Computed properties of Zr4Ti3NbGe4 (I-42m)

This crystal was built from ZrTiGe (P4/nmm) by replacing 25% of the Ti by Nb in an ordered pattern.

How was it computed?
The geometry is from r2SCAN (our DFT code, 500 eV cutoff) under symmetry constraints. Values from PBEsol (our DFT code) and the machine-learned potential MACE-MPA-0 follow a separate relaxation.

Computing times, on virtual CPUs of a shared AMD EPYC server
Method | k-points | One run
r2SCAN (our DFT code) | 6×6×6 | 97 s on 1 CPU
PBEsol (our DFT code) | 6×6×6 | 58 s on 1 CPU
r2SCAN+SOC (our DFT code) | 6×6×6 | 2.6 min on 2 CPUs
MACE-MPA-0 | n/a | under 1 s on 1 CPU
One run is the wall time to compute the 12-atom cell from scratch, at fixed geometry with those k-points, plus any analysis of its bands, orbitals and charges, which differs between methods.

The density of states is a broadened average over interpolated bands, and can be 20% or more from the value at the Fermi level itself.

Where are the atoms?
The crystal is tetragonal (I-42m). Its primitive cell in extended XYZ format, in Å:
12
Lattice="-3.8251 3.8251 0 -3.8251 -3.8251 0 3.8251 0 7.4832" pbc="T T T"
Nb 0 0 0
Ti -3.825 0 0
Ti -1.913 -1.913 0
Ti -1.913 1.913 0
Ge 1.894 0 5.539
Ge -1.894 0 5.539
Ge -3.825 -1.894 1.945
Ge -3.825 1.894 1.945
Zr -5.749 0 2.687
Zr -1.901 0 2.687
Zr 0 1.924 4.796
Zr 0 -1.924 4.796

What does the calculation predict?
Method | Formation energy (eV/atom) | Volume per atom (Å³) | Bulk modulus (GPa) | Density of states within 0.4 eV of E_F (states/eV per atom)
r2SCAN | −0.813 | 18.25 | n/a | 0.70
PBEsol | −0.804 | 17.75 | 143 | 0.74
MACE-MPA-0 | −0.759 | 18.26 | 133 | n/a

It has no band gap in r2SCAN, and the states at the Fermi level are mainly Ti d and Zr d. VdW-DF2 in the program VASP disagrees on the formation energy, giving −0.546 eV/atom.

What is known of its stability?
At 0 K, r2SCAN finds no imaginary vibration at the zone centre. Its r2SCAN energy of mixing from ZrTiGe and ZrNbGe in the P4/nmm structure is −5 meV/atom.